Magnetic moments of MgNi11O16 (C222)

The starting structure is that of Mn11ZnO16 (C222), with Mn replaced by Ni, and Zn replaced by Mg.

VASP relaxed the atoms and the lattice in PBE+U, with PBE PAW potentials (O, Mg, Ni_pv), a 520 eV cutoff, Gaussian smearing of 0.05 eV, U = 6.2 eV on Ni d and 4×4×3 k-points along the computed cell's own vectors. r2SCAN was run once at that geometry, with no U, from the same starting spins. The spins are collinear and spin–orbit coupling is left out, so no moment has an orbital part. An atom's moment is the part within a sphere round it, so the atoms' moments needn't add up to the cell's. In a test, such moments on V to Ni lay typically 0.2 to 0.4 μB from measured ordered moments. In a test, a search of spin orders like the one below ended with antiparallel spins for three in four known antiferromagnets, and with parallel ones for seven in eight ferromagnets.

Computing times, on virtual CPUs of a shared server
Method | k-points | Work | Runs | Total CPU time
PBE+U (VASP) | 4×4×3 | 1 cell of 28 atoms, relaxed | 12 | 31 h
r2SCAN (VASP) | 4×4×3 | 1 cell of 28 atoms, fixed geometry | 1 | 1.8 h
A total includes any relaxation, mostly from another method's geometry, and further runs for band edges, spin states, other properties or references, whose cells and meshes can differ.

The PBE+U formation energy is against the pure elements, each relaxed by the same method but with no U on Ni. It includes the fitted corrections of Wang et al. (2021) that the Materials Project uses: −0.687 eV for each O and −2.541 eV for each Ni. In a test on known compounds, such values lay typically 0.05 eV per atom from measured enthalpies, and over 0.18 in one case of ten. It doesn't show whether the crystal is stable against other compounds.

Net spin moment of the 28-atom cell: PBE+U gives 14.00 μB, r2SCAN gives 14.02 μB
Formation energy: PBE+U gives −1.154 eV/atom
Volume: PBE+U gives 10.17 Å³ per atom

In PBE+U the state given has parallel spins, and a gap at the computed k-points. Its spins started with sizes of 1 μB on Ni. The crystal was first relaxed from a start with parallel spins, and two other patterns of signs were then tried at that geometry. The first state is the one given. The nearest other had antiparallel spins that don't cancel, with a net moment of 2.00 μB for this cell, and lay 2 meV per atom of Ni above it. So small a difference leaves the true order open. The relaxation kept the symmetry of the atoms and their starting spins. Any distortions of under 0.02 Å were then averaged out.

The crystal is orthorhombic (C222). Its 28-atom cell in fractional coordinates:
a, b, c = 6.049, 6.049, 7.833 Å; α, β, γ = 90°, 90°, 96.62°
O 0.507 0.2227 0.6288
O 0.727 0.4999 0.8832
O 0.493 0.7773 0.6288
O 0.7228 0.9982 0.8646
O 0.2772 0.0018 0.8646
O 0.5001 0.273 0.1168
O 0.273 0.5001 0.8832
O 0.0018 0.2772 0.1354
O 0.4999 0.727 0.1168
O 0.2227 0.507 0.3712
O 0.9982 0.7228 0.1354
O 0.218 0.0024 0.38
O 0.0024 0.218 0.62
O 0.782 0.9976 0.38
O 0.7773 0.493 0.3712
O 0.9976 0.782 0.62
Mg 0 0 0
Ni 0.7491 0.998 0.6236
Ni 0.2509 0.002 0.6236
Ni 0.5028 0.249 0.8735
Ni 0.4972 0.751 0.8735
Ni 0.751 0.4972 0.1265
Ni 0 0.5 0.743
Ni 0.5 0 0.257
Ni 0.249 0.5028 0.1265
Ni 0.002 0.2509 0.3764
Ni 0.998 0.7491 0.3764
Ni 0.5 0.5 0.5

Spin moments in μB, in the same order of atoms:
PBE+U: −0.05 −0.06 −0.05 −0.08 −0.08 −0.06 −0.06 −0.08 −0.06 −0.05 −0.08 −0.07 −0.07 −0.07 −0.05 −0.07 0.00 1.20 1.20 1.22 1.22 1.22 1.78 1.78 1.22 1.20 1.20 1.76
r2SCAN: 0.11 0.10 0.11 0.06 0.06 0.10 0.10 0.06 0.10 0.11 0.06 0.07 0.07 0.07 0.11 0.07 0.01 0.90 0.90 0.95 0.95 0.95 1.62 1.62 0.95 0.90 0.90 1.59